Relaxed structures: Sc2Ge2O7

The amount of Li in Sc2Ge2O7 was varied, by putting it in place of one Ge atom in cells of 44 and 22 atoms. In each cell the atoms and the lattice relaxed.

Li substituting for Ge in Sc2Ge2O7 (C2/m), 12.5% Li, spin-polarized, relaxed in r2SCAN:
44
Lattice="4.3567 -4.3852 -4.8213 -4.3567 -4.3852 4.8213 -4.3989 0 -9.5703" pbc="T T T"
O -0.34 -4.385 -12.026
Ge -2.017 -4.385 -11.528
O -2.37 -5.857 -10.602
O -2.37 -2.913 -10.602
O -2.992 -6.98 -8.728
O -2.992 -1.79 -8.728
O 0.252 -5.85 -8.576
O 0.252 -2.921 -8.576
O -4.266 -4.385 -8.251
O 2.506 -4.385 -8.267
Ge -0.052 -4.385 -7.655
O -1.756 -4.385 -7.439
Ge -3.335 -4.385 -6.747
Ge 3.253 -4.385 -6.696
O 0.659 -4.385 -6.054
O -5.691 -4.385 -6.049
O -3.488 -5.818 -5.744
O -3.488 -2.952 -5.744
Sc -2.224 -7.131 -4.765
Sc -5.403 -6.046 -4.765
Sc 1.027 -6.037 -4.78
Sc -5.403 -2.725 -4.765
Sc 1.027 -2.734 -4.78
Sc -2.224 -1.639 -4.765
O -0.839 -5.846 -3.783
O -0.839 -2.925 -3.783
O 1.474 -4.385 -3.477
O -5.31 -4.385 -3.445
Li -7.308 -4.385 -2.978
Ge -1.125 -4.385 -2.868
O -2.816 -4.385 -2.545
Ge -4.423 -4.385 -1.924
O -0.367 -4.385 -1.285
O -6.942 -4.385 -1.141
O -1.427 -7.308 -0.96
O -4.65 -5.822 -0.952
O -4.65 -2.949 -0.952
O -1.427 -1.462 -0.96
Sc -0.136 -6.009 -0.01
Sc -0.136 -2.762 -0.01
O -2.042 -5.823 1.001
O -2.042 -2.947 1.001
Ge -2.18 -4.385 2.001
O -3.755 -4.385 2.725

Li substituting for Ge in Sc2Ge2O7 (C2/m), 12.5% Li, spin-polarized, relaxed in HSE06:
44
Lattice="4.3168 -4.41 -4.8202 -4.3168 -4.41 4.8202 -4.3991 0 -9.6047" pbc="T T T"
O -0.518 -4.41 -12.06
Ge -2.249 -4.41 -11.488
O -2.43 -5.901 -10.584
O -2.43 -2.919 -10.584
O -3.013 -7.035 -8.738
O 0.229 -5.849 -8.67
O 0.229 -2.971 -8.67
O -3.013 -1.785 -8.738
O -4.237 -4.41 -8.303
O 2.458 -4.41 -8.271
Ge -0.035 -4.41 -7.7
O -1.731 -4.41 -7.434
Ge -3.322 -4.41 -6.784
Ge 3.198 -4.41 -6.697
O -5.668 -4.41 -6.102
O 0.686 -4.41 -6.098
O -3.473 -5.858 -5.797
O -3.473 -2.962 -5.797
Sc -2.173 -7.189 -4.816
Sc -5.346 -6.059 -4.798
Sc 1.008 -6.058 -4.789
Sc -5.346 -2.761 -4.798
Sc 1.008 -2.762 -4.789
Sc -2.173 -1.631 -4.816
O -0.893 -5.845 -3.789
O -0.893 -2.975 -3.789
O -5.235 -4.41 -3.523
O 1.497 -4.41 -3.499
Li -7.264 -4.41 -2.961
Ge -1.263 -4.41 -2.858
O -2.887 -4.41 -2.353
Ge -4.608 -4.41 -1.846
O -0.316 -4.41 -1.344
O -6.56 -4.41 -1.233
O -1.396 -7.361 -0.946
O -4.567 -5.932 -0.949
O -4.567 -2.888 -0.949
O -1.396 -1.459 -0.946
Sc -0.147 -6.026 -0.025
Sc -0.147 -2.794 -0.025
O -2.015 -5.853 0.995
O -2.015 -2.967 0.995
Ge -2.159 -4.41 1.983
O -3.735 -4.41 2.686

Li substituting for Ge in Sc2Ge2O7 (C2/m), 25% Li, spin-polarized, relaxed in r2SCAN:
22
Lattice="6.5111 0 -0.0726 -2.1579 -4.457 -4.7499 -2.1579 4.457 -4.7499" pbc="T T T"
O -0.753 0 -8.179
Li -2.942 0 -7.769
O 1.803 0 -7.22
Ge 0.13 0 -6.644
O -2.576 0 -5.958
O 3.021 -3.03 -5.755
O 3.021 3.03 -5.755
O -0.192 -1.483 -5.742
O -0.192 1.483 -5.742
Sc 4.212 -1.604 -4.856
Sc 4.212 1.604 -4.856
Sc 1.133 -2.8 -4.755
Sc 1.133 2.8 -4.755
O -0.762 -2.62 -3.835
O 2.38 -1.488 -3.807
O 2.38 1.488 -3.807
O -0.762 2.62 -3.835
O 4.422 0 -3.417
Ge 2.219 0 -2.87
O 0.499 0 -2.599
Ge 5.447 0 -1.992
O 2.826 0 -1.22

Li substituting for Ge in Sc2Ge2O7 (C2/m), 25% Li, spin-polarized, relaxed in PBEsol:
22
Lattice="6.348 0 -0.0039 -2.1553 -4.4404 -4.8767 -2.1553 4.4404 -4.8767" pbc="T T T"
O -0.806 0 -8.423
Li -2.815 0 -7.873
O 1.788 0 -7.312
Ge 0.051 0 -6.879
O -2.399 0 -6.034
O 2.869 -2.999 -5.85
O -0.218 -1.469 -5.943
O -0.218 1.469 -5.943
O 2.869 2.999 -5.85
Sc 4.101 -1.672 -4.871
Sc 4.101 1.672 -4.871
Sc 0.954 -2.768 -4.827
Sc 0.954 2.768 -4.827
O -0.874 -2.747 -3.914
O 2.262 -1.516 -3.876
O 2.262 1.516 -3.876
O -0.874 2.747 -3.914
O 4.203 0 -3.381
Ge 2.197 0 -2.934
O 0.42 0 -2.781
Ge 5.264 0 -1.949
O 2.666 0 -1.207

Li substituting for Ge in Sc2Ge2O7 (C2/m), 25% Li, spin-polarized, relaxed in HSE06:
22
Lattice="6.5609 0 -0.0397 -2.1988 -4.4331 -4.7867 -2.1988 4.4331 -4.7867" pbc="T T T"
O -0.746 0 -8.318
Li -3.256 0 -7.709
O 1.454 0 -7.128
Ge -0.353 0 -6.586
O -2.228 0 -6.086
O 3.048 -2.988 -5.796
O 3.048 2.988 -5.796
O -0.229 -1.575 -5.74
O -0.229 1.575 -5.74
Sc 1.157 -2.792 -4.801
Sc 4.279 -1.613 -4.844
Sc 4.279 1.613 -4.844
Sc 1.157 2.792 -4.801
O -0.785 -2.667 -3.869
O 2.407 -1.438 -3.875
O 2.407 1.438 -3.875
O -0.785 2.667 -3.869
O 4.551 0 -3.467
Ge 2.213 0 -2.881
O 0.537 0 -2.486
Ge 5.479 0 -1.98
O 2.955 0 -1.292
